Relaxed structures: Sc2GaAlN4

A uniaxial stress strained Sc2GaAlN4 along [100]. Positive strain is tensile. Indices refer to the conventional cell of the ordered crystal (P2/m). The atoms and the rest of the lattice relaxed, so that the only stress is the imposed one.

Sc2GaAlN4 (P2/m), -1% uniaxial strain along [100], relaxed in r2SCAN (VASP):
{"group": "P2/m", "cell": {"a": 5.2, "b": 3.09, "c": 5.327, "beta": 109.33}, "sites": [["Al", "1a", 0, 0, 0], ["Ga", "1f", 0, 0.5, 0.5], ["N", "2m", 0.2343, 0, 0.7519], ["N", "2n", 0.2338, 0.5, 0.2402], ["Sc", "1e", 0.5, 0.5, 0], ["Sc", "1g", 0.5, 0, 0.5]]}

Sc2GaAlN4 (P2/m), -1% uniaxial strain along [100], relaxed in PBEsol (Quantum ESPRESSO):
{"group": "P2/m", "cell": {"a": 5.167, "b": 3.079, "c": 5.311, "beta": 109.43}, "sites": [["Al", "1a", 0, 0, 0], ["Ga", "1f", 0, 0.5, 0.5], ["N", "2m", 0.2364, 0, 0.7523], ["N", "2n", 0.236, 0.5, 0.241], ["Sc", "1e", 0.5, 0.5, 0], ["Sc", "1g", 0.5, 0, 0.5]]}

Sc2GaAlN4 (P2/m), +1% uniaxial strain along [100], relaxed in r2SCAN (VASP):
{"group": "P2/m", "cell": {"a": 5.305, "b": 3.068, "c": 5.351, "beta": 110.4}, "sites": [["Al", "1a", 0, 0, 0], ["Ga", "1f", 0, 0.5, 0.5], ["N", "2m", 0.2338, 0, 0.7491], ["N", "2n", 0.2341, 0.5, 0.2374], ["Sc", "1e", 0.5, 0.5, 0], ["Sc", "1g", 0.5, 0, 0.5]]}

Sc2GaAlN4 (P2/m), +1% uniaxial strain along [100], relaxed in PBEsol (Quantum ESPRESSO):
{"group": "P2/m", "cell": {"a": 5.271, "b": 3.058, "c": 5.331, "beta": 110.46}, "sites": [["Al", "1a", 0, 0, 0], ["Ga", "1f", 0, 0.5, 0.5], ["N", "2m", 0.2359, 0, 0.7497], ["N", "2n", 0.2364, 0.5, 0.2384], ["Sc", "1e", 0.5, 0.5, 0], ["Sc", "1g", 0.5, 0, 0.5]]}

Sc2GaAlN4 (P2/m), +2% uniaxial strain along [100], relaxed in r2SCAN (VASP):
{"group": "P2/m", "cell": {"a": 5.358, "b": 3.058, "c": 5.366, "beta": 110.99}, "sites": [["Al", "1a", 0, 0, 0], ["Ga", "1f", 0, 0.5, 0.5], ["N", "2m", 0.2338, 0, 0.7476], ["N", "2n", 0.2344, 0.5, 0.2359], ["Sc", "1e", 0.5, 0.5, 0], ["Sc", "1g", 0.5, 0, 0.5]]}

Sc2GaAlN4 (P2/m), +2% uniaxial strain along [100], relaxed in PBEsol (Quantum ESPRESSO):
{"group": "P2/m", "cell": {"a": 5.323, "b": 3.049, "c": 5.344, "beta": 111.02}, "sites": [["Al", "1a", 0, 0, 0], ["Ga", "1f", 0, 0.5, 0.5], ["N", "2m", 0.2358, 0, 0.7482], ["N", "2n", 0.2367, 0.5, 0.237], ["Sc", "1e", 0.5, 0.5, 0], ["Sc", "1g", 0.5, 0, 0.5]]}

Sc2GaAlN4 (P2/m), +2% uniaxial strain along [100], other dimensions held, relaxed in r2SCAN (VASP):
{"group": "P2/m", "cell": {"a": 5.35, "b": 3.079, "c": 5.358, "beta": 110.22}, "sites": [["Al", "1a", 0, 0, 0], ["Ga", "1e", 0.5, 0.5, 0], ["N", "2m", 0.2507, 0, 0.766], ["N", "2n", 0.2377, 0.5, 0.2341], ["Sc", "1f", 0, 0.5, 0.5], ["Sc", "1g", 0.5, 0, 0.5]]}

Sc2GaAlN4 (P2/m), +2% uniaxial strain along [100], other dimensions held, relaxed in PBEsol (Quantum ESPRESSO):
{"group": "P2/m", "cell": {"a": 5.323, "b": 3.068, "c": 5.332, "beta": 110.29}, "sites": [["Al", "1a", 0, 0, 0], ["Ga", "1f", 0, 0.5, 0.5], ["N", "2m", 0.2361, 0, 0.7498], ["N", "2n", 0.2364, 0.5, 0.2386], ["Sc", "1e", 0.5, 0.5, 0], ["Sc", "1g", 0.5, 0, 0.5]]}
